ZnSc4C2S (P-6m2)

ZnSc4C2S was derived from MgSc4C2S (P-6m2) by replacing Mg by Zn.

How was it computed?
The geometry is from PBEsol (420 eV cutoff) under symmetry constraints. Single-point runs followed with the hybrid HSE06. Values from the machine-learned potential PET-OMat-S and r2SCAN follow a separate relaxation.

Computing times, on virtual CPUs of a shared AMD EPYC server
Method | k-points | One run
PBEsol | 12×12×3 | 27 s on 1 CPU
r2SCAN | 12×12×3 | 40 s on 1 CPU
HSE06 | 10×10×3 | 55 s on 4 CPUs
PET-OMat-S | n/a | under 1 s on 1 CPU
One run is the wall time to compute the 8-atom cell from scratch, at fixed geometry with those k-points, plus any analysis of its bands, orbitals and charges, which differs between methods.

The formation energy's elemental references include diamond-cubic C and the S8 molecule. HSE06 tends to make a metal's bands too wide and its moments too large, so a GGA is often nearer to measurement. The density of states is a broadened average over interpolated bands, and can be 20% or more from the value at the Fermi level itself.

Where are the atoms?
{"space_group": "P-6m2 (No. 187)", "abc_angstrom": [3.352, 3.352, 13.097], "angles": [90, 90, 120], "sites": [["C", "2h", 0.3333, 0.6667, 0.2711], ["Zn", "1e", 0.6667, 0.3333, 0], ["S", "1b", 0, 0, 0.5], ["Sc", "2i", 0.6667, 0.3333, 0.3672], ["Sc", "2g", 0, 0, 0.1813]]}

What does the calculation predict?
Property | Method and value
Formation energy (eV/atom) | PBEsol gives −0.878, PET-OMat-S gives −0.870, r2SCAN gives −1.018
Volume per atom (Å³) | PBEsol gives 15.93, PET-OMat-S gives 16.51, r2SCAN gives 16.46
Bulk modulus (GPa) | PBEsol gives 82, PET-OMat-S gives 81
Density of states at E_F (states/eV per atom) | PBEsol gives 0.78, HSE06 gives 0.48, r2SCAN gives 0.67
Shear modulus (GPa) | PBEsol gives 31, PET-OMat-S gives 53
Debye temperature from elasticity (K) | PBEsol gives 374, PET-OMat-S gives 485

It has no band gap in PBEsol, and the states at the Fermi level are mainly Sc d. It has none in HSE06 either.

What is known of its stability?
At 0 K, PBEsol finds an imaginary vibration in a supercell of 400 atoms, which may only come from too few k-points.